Ba3SrO3 (R3m)

This crystal was derived from Ba4O3 (P-43m) by replacing 25% of the Ba by Sr in an ordered pattern.

We optimised the atoms and lattice with plane-wave r2SCAN in VASP, keeping the symmetry. We then ran G0W0@HSE06 (VASP) on the result. For comparison we relaxed it with PBEsol (VASP).

Computing times, on virtual CPUs of a shared AMD EPYC server
Method | k-points | One run
r2SCAN (VASP) | 5×5×5 | not given
PBEsol (VASP) | 5×5×5 | not given
SCAN (GPAW) | 5×5×5 | 7.7 min on 2 CPUs
HSE06 (Quantum ESPRESSO) | 3×3×3 | not given
G0W0@HSE06 (VASP) | 2×2×2 | not given
evGW@r2SCAN (VASP) | 2×2×2 | not given
One run is the wall time to compute the 7-atom cell from scratch, at fixed geometry with those k-points, plus any analysis of its bands, orbitals and charges, which differs between methods.

The G0W0@HSE06 gap is rough, as its basis and k-mesh aren't fully converged.

The crystal is trigonal (R3m). Its primitive cell in POSCAR format:
Ba3SrO3
1.0
5.9716 0.0228 0.0228
0.0228 5.9716 0.0228
0.0228 0.0228 5.9716
O Sr Ba
3 1 3
Direct
0.0104 0.4939 0.4939
0.4939 0.0104 0.4939
0.4939 0.4939 0.0104
0.2698 0.2698 0.2698
0.2654 0.7334 0.7334
0.7334 0.7334 0.2654
0.7334 0.2654 0.7334

Ba has 3 O at 2.55 to 2.57 Å; Sr has 3 O at 2.44 Å.

At 0 K, PBEsol finds no imaginary vibration at the zone centre. Its r2SCAN energy of mixing from Ba4O3 and Sr4O3 in the P-43m structure is +7 meV/atom.

Property | r2SCAN | G0W0@HSE06 | PBEsol
Band gap (eV) | 0.44 | 0.73 | 0.25
Formation energy (eV/atom) | −2.322 | n/a | −2.203
Volume per atom (Å³) | 30.42 | n/a | 29.38
Bulk modulus (GPa) | 37 | n/a | 37
Harmonic-mean electron mass (m_e) | 0.360 | n/a | n/a
Harmonic-mean hole mass (m_e) | 0.79 | n/a | n/a

In r2SCAN the gap is indirect. evGW@r2SCAN tends to overestimate gaps. The self-consistent evGW@r2SCAN in the program VASP gives a band gap of 0.65 eV.